Tetragonal HoIn2O4Cl from first principles

HoIn2O4Cl was built from HoBi2O4Cl (P4/mmm) by replacing Bi by In.

Method
PBEsol: plane-wave DFT (our DFT code), gave the structure
SevenNet-0: machine-learned potential, relaxed for itself
HSE06: hybrid DFT (our DFT code), relaxed for itself

Computing times, on virtual CPUs of a shared AMD EPYC server
Method | k-points | One run
PBEsol (our DFT code) | 10×10×4 | 2.5 min on 1 CPU
r2SCAN (VASP) | 10×10×4 | not given
HSE06 (our DFT code) | 10×10×4 | 4.5 min on 16 CPUs
SevenNet-0 | n/a | under 1 s on 1 CPU
One run is the wall time to compute the 8-atom cell from scratch, at fixed geometry with those k-points, plus any analysis of its bands, orbitals and charges, which differs between methods.

A machine-learned potential finds that this structure, once disturbed, distorts and gains at least 142 meV per atom. PBEsol often misses the gap of magnetic compounds like this one. PBEsol: Without U the 4f levels lie too near the Fermi level. HSE06: An open 4f shell can settle in one of several states, which need not be the lowest. The density of states is a broadened average over interpolated bands, and can be 20% or more from the value at the Fermi level itself. Bulk HoIn2O4Cl was computed with parallel spins. At its relaxed geometry under PBEsol, the lower of two antiparallel starts ends within 15 meV per magnetic atom, so the true order is left open. A review of the runs doubts the band gap, formation energy, density of states and spin moment per atom from r2SCAN (VASP), as the run may have ended in a false, metastable or unconverged electronic or spin state. A review of the runs doubts the volume per atom from r2SCAN (VASP), as the cell may not be fully relaxed.

Structure
{"space_group": "P4/mmm (No. 123)", "abc_angstrom": [3.841, 3.841, 8.333], "angles": [90, 90, 90], "sites": [["O", "4i", 0, 0.5, 0.1615], ["Cl", "1b", 0, 0, 0.5], ["Ho", "1a", 0, 0, 0], ["In", "2h", 0.5, 0.5, 0.2644]]}

Stability
At 0 K, SevenNet-0 finds it unstable against strain.

Properties
Formation energy (eV/atom): PBEsol gives −1.867, SevenNet-0 gives −1.946
Spin moment per atom (μB): PBEsol gives 0.52, HSE06 gives 0.50
Volume per atom (Å³): PBEsol gives 15.36, SevenNet-0 gives 15.99, HSE06 gives 16.18
Density of states at E_F (states/eV per atom): PBEsol gives 0.94

It has no band gap in PBEsol, and the states at the Fermi level are mainly Ho f.